Computed properties of MgCd2ZnSTe3 (Amm2)

MgCd2ZnSTe3 was built from Cd3ZnSTe3 (Amm2; itself made from CdTe by substitution) by replacing 33.3% of the Cd by Hg in an ordered pattern, then replacing Hg by Mg.

Method
r2SCAN: meta-GGA DFT (our DFT code), gave the structure
HSE06: hybrid DFT (VASP), at the r2SCAN geometry
PBEsol: plane-wave DFT (our DFT code), relaxed for itself

Computing times, on virtual CPUs of a shared AMD EPYC server
Method | k-points | One run
r2SCAN (our DFT code) | 9×6×6 | 3 min on 1 CPU
PBEsol (our DFT code) | 9×6×6 | 1.8 min on 1 CPU
r2SCAN+rVV10 (VASP) | 9×6×6 | not given
mTASK (VASP) | 9×6×6 | not given
HSE06 (VASP) | 5×3×3 | not given
One run is the wall time to compute the 8-atom cell from scratch, at fixed geometry with those k-points, plus any analysis of its bands, orbitals and charges, which differs between methods.

Spin-orbit coupling is left out of the properties listed below, though the crystal holds Te. The formation energy's elemental references include the S8 molecule.

Structure
The crystal is orthorhombic (Amm2). Its primitive cell in POSCAR format:
MgCd2ZnSTe3
1.0
4.391 0 0
0 4.4567 6.2341
0 -4.4567 6.2341
S Zn Mg Cd Te
1 1 1 2 3
Direct
0.5 0.113 0.113
0 0.0119 0.0119
0 0.4997 0.4997
0.5 0.4712 0.012
0.5 0.012 0.4712
0 0.1239 0.6417
0 0.6417 0.1239
0.5 0.6266 0.6266

Mg has 4 Te at 2.71 to 2.73 Å; Zn has 2 S at 2.53 and 2 Te at 2.69 Å; Cd has 1 S at 2.60 and 3 Te at 2.80 to 2.83 Å.

Properties
Property | Method and value
Band gap (eV) | r2SCAN gives 0.79, HSE06 gives 1.21, PBEsol gives 0.29
Formation energy (eV/atom) | r2SCAN gives −0.690, PBEsol gives −0.501
Volume per atom (Å³) | r2SCAN gives 30.50, PBEsol gives 29.75
Bulk modulus (GPa) | PBEsol gives 44
Harmonic-mean electron mass (m_e) | r2SCAN gives 0.133
Harmonic-mean hole mass (m_e) | r2SCAN gives 0.28

In r2SCAN the gap is direct; the valence edge is mainly Te p. mTASK in the program VASP disagrees on the band gap, giving 1.78 eV.

Stability
At 0 K, r2SCAN finds no imaginary vibration at the zone centre.